Relaxed structures: W2CuAl5

One point defect at a time was put into W2CuAl5: Al-on-Cu antisite; W vacancy (next to 8 Al and 4 Cu); H interstitial. The perfect cell has 32 atoms. Its lattice was held, and the atoms relaxed.

W2CuAl5 (P4/mmm), relaxed in r2SCAN (VASP):
{"group": "P4/mmm", "cell": {"a": 3.76, "c": 8.18}, "sites": [["Al", "1c", 0.5, 0.5, 0], ["Al", "4i", 0, 0.5, 0.2609], ["Cu", "1b", 0, 0, 0.5], ["W", "1a", 0, 0, 0], ["W", "1d", 0.5, 0.5, 0.5]]}

A neutral Al-on-Cu antisite in W2CuAl5 (P4/mmm), 32-atom cell, relaxed in r2SCAN (VASP):
{"group": "I4/mmm", "cell": {"a": 7.521, "c": 16.36}, "sites": [["Al", "2a", 0, 0, 0], ["Al", "8f", 0.25, 0.25, 0.25], ["Al", "16n", 0, 0.2495, 0.3807], ["Al", "16n", 0, 0.2536, 0.123], ["Cu", "2b", 0, 0, 0.5], ["Cu", "4c", 0, 0.5, 0], ["W", "4d", 0, 0.5, 0.25], ["W", "4e", 0, 0, 0.251], ["W", "8h", 0.2451, 0.2451, 0]]}

A neutral Al-on-Cu antisite in W2CuAl5 (P4/mmm), 32-atom cell, relaxed in PBEsol (GPAW):
{"group": "I4/mmm", "cell": {"a": 7.515, "c": 16.397}, "sites": [["Al", "2a", 0, 0, 0], ["Al", "8f", 0.25, 0.25, 0.25], ["Al", "16n", 0, 0.2494, 0.381], ["Al", "16n", 0, 0.2538, 0.123], ["Cu", "2b", 0, 0, 0.5], ["Cu", "4c", 0, 0.5, 0], ["W", "4d", 0, 0.5, 0.25], ["W", "4e", 0, 0, 0.251], ["W", "8h", 0.2451, 0.2451, 0]]}

A neutral W vacancy (next to 8 Al and 4 Cu) in W2CuAl5 (P4/mmm), 32-atom cell, relaxed in r2SCAN (VASP):
{"group": "I4/mmm", "cell": {"a": 7.521, "c": 16.36}, "sites": [["Al", "4d", 0, 0.5, 0.25], ["Al", "4e", 0, 0, 0.2582], ["Al", "16n", 0, 0.2497, 0.1191], ["Al", "16n", 0, 0.252, 0.3817], ["Cu", "8h", 0.2401, 0.2401, 0.5], ["W", "2a", 0, 0, 0], ["W", "4c", 0, 0.5, 0], ["W", "8f", 0.25, 0.25, 0.25]]}

A neutral W vacancy (next to 8 Al and 4 Cu) in W2CuAl5 (P4/mmm), 32-atom cell, relaxed in PBEsol (GPAW):
{"group": "I4/mmm", "cell": {"a": 7.515, "c": 16.397}, "sites": [["Al", "4d", 0, 0.5, 0.25], ["Al", "4e", 0, 0, 0.2576], ["Al", "16n", 0, 0.2497, 0.119], ["Al", "16n", 0, 0.2518, 0.3819], ["Cu", "8h", 0.2403, 0.2403, 0.5], ["W", "2a", 0, 0, 0], ["W", "4c", 0, 0.5, 0], ["W", "8f", 0.25, 0.25, 0.25]]}

A neutral H interstitial in W2CuAl5 (P4/mmm), 32-atom cell, relaxed in r2SCAN (VASP):
{"group": "I4mm", "cell": {"a": 7.521, "c": 16.36}, "sites": [["Al", "2a", 0, 0, 0.244], ["Al", "2a", 0, 0, 0.7494], ["Al", "4b", 0, 0.5, 0.2475], ["Al", "8d", 0, 0.248, 0.8803], ["Al", "8d", 0, 0.2501, 0.1189], ["Al", "8d", 0, 0.2504, 0.6202], ["Al", "8d", 0, 0.2587, 0.379], ["Cu", "8c", 0.2499, 0.2499, 0.4995], ["H", "2a", 0, 0, 0.3933], ["W", "2a", 0, 0, 0.5001], ["W", "2a", 0, 0, 0.9999], ["W", "4b", 0, 0.5, 0.4999], ["W", "8c", 0.2485, 0.2485, 0.2507]]}

A neutral H interstitial in W2CuAl5 (P4/mmm), 32-atom cell, relaxed in PBEsol (GPAW):
{"group": "I4mm", "cell": {"a": 7.515, "c": 16.397}, "sites": [["Al", "2a", 0, 0, 0.2451], ["Al", "2a", 0, 0, 0.7493], ["Al", "4b", 0, 0.5, 0.2474], ["Al", "8d", 0, 0.2479, 0.8803], ["Al", "8d", 0, 0.2498, 0.1189], ["Al", "8d", 0, 0.2505, 0.6201], ["Al", "8d", 0, 0.259, 0.379], ["Cu", "8c", 0.25, 0.25, 0.4993], ["H", "2a", 0, 0, 0.3935], ["W", "2a", 0, 0, 0.5003], ["W", "2a", 0, 0, 0.9998], ["W", "4b", 0, 0.5, 0.4999], ["W", "8c", 0.2484, 0.2484, 0.2507]]}
